Tetragonal Co3IrPt4Si4 from first principles

This crystal was built from CoPtSi (P4/nmm) by replacing 25% of the Co by Ir in an ordered pattern.

How was it computed?
Structure relaxed by r2SCAN in the program VASP. Also run on that structure: the hybrid HSE06 (VASP). Relaxed separately: PBEsol (VASP) and the machine-learned potential SevenNet-l3i5.

Computing times, on virtual CPUs of a shared AMD EPYC server
Method | k-points | One run
r2SCAN (VASP) | 7×7×7 | 3.3 min on 6 CPUs
PBEsol (VASP) | 7×7×7 | 1.9 min on 2 CPUs
HSE06 (VASP) | 6×6×6 | 26 min on 16 CPUs
SevenNet-l3i5 | n/a | under 1 s on 1 CPU
One run is the wall time to compute the 12-atom cell from scratch, at fixed geometry with those k-points, plus any analysis of its bands, orbitals and charges, which differs between methods. HSE06 (VASP) takes its exact exchange from every second k-point along each axis.

The properties listed below are for a state with no moment on Co. HSE06 tends to make a metal's bands too wide and its moments too large, so a GGA is often nearer to measurement. The density of states is a broadened average over interpolated bands, and can be 20% or more from the value at the Fermi level itself.

What does the calculation predict?
Property | Method and value
Formation energy (eV/atom) | r2SCAN gives −0.480, PBEsol gives −0.569, SevenNet-l3i5 gives −0.576
Volume per atom (Å³) | r2SCAN gives 13.19, PBEsol gives 13.02, SevenNet-l3i5 gives 13.39
Bulk modulus (GPa) | SevenNet-l3i5 gives 219
Density of states within 0.4 eV of E_F (states/eV per atom) | r2SCAN gives 0.73, HSE06 gives 0.37, PBEsol gives 0.79

It has no band gap in r2SCAN, and the states at the Fermi level are mainly Co d and Pt d. It has none in HSE06 either.

What is known of its stability?
At 0 K, SevenNet-l3i5 finds no imaginary vibration in a supercell of 48 atoms. Its r2SCAN energy of mixing from CoPtSi and IrPtSi in the P4/nmm structure is +5 meV/atom.

Where are the atoms?
data_Co3IrPt4Si4
_symmetry_space_group_name_H-M 'I-42m'
_symmetry_Int_Tables_number 121
_cell_length_a 5.155
_cell_length_b 5.155
_cell_length_c 11.913
_cell_angle_alpha 90
_cell_angle_beta 90
_cell_angle_gamma 90
loop_
_atom_site_label
_atom_site_fract_x
_atom_site_fract_y
_atom_site_fract_z
Si1 0.2585 0.2585 0.118
Ir1 0 0 0
Co1 0 0 0.5
Co2 0 0.5 0
Pt1 0.2389 0.2389 0.3146